Relaxed structures: Mn2AuZn

In Mn2AuZn, every Zn atom was replaced by Al, Si or In. Each began in the structure of Mn2AuZn, and the atoms and the lattice relaxed within its symmetry.

Mn2AuIn (P4/mmm), spin-polarized, unstable to distortion according to a learned potential, relaxed in PBEsol (GPAW) (doubtful):
{"group": "P4/mmm", "cell": {"a": 3.349, "c": 5.795}, "sites": [["Au", "1d", 0.5, 0.5, 0.5], ["In", "1c", 0.5, 0.5, 0], ["Mn", "2g", 0, 0, 0.2677]]}

Mn2AuAl (P4/mmm), held on the lattice of Mn2AuZn, spin-polarized, relaxed in PBEsol (GPAW):
{"group": "P4/mmm", "cell": {"a": 3.194, "c": 5.69}, "sites": [["Al", "1c", 0.5, 0.5, 0], ["Au", "1d", 0.5, 0.5, 0.5], ["Mn", "2g", 0, 0, 0.2452]]}
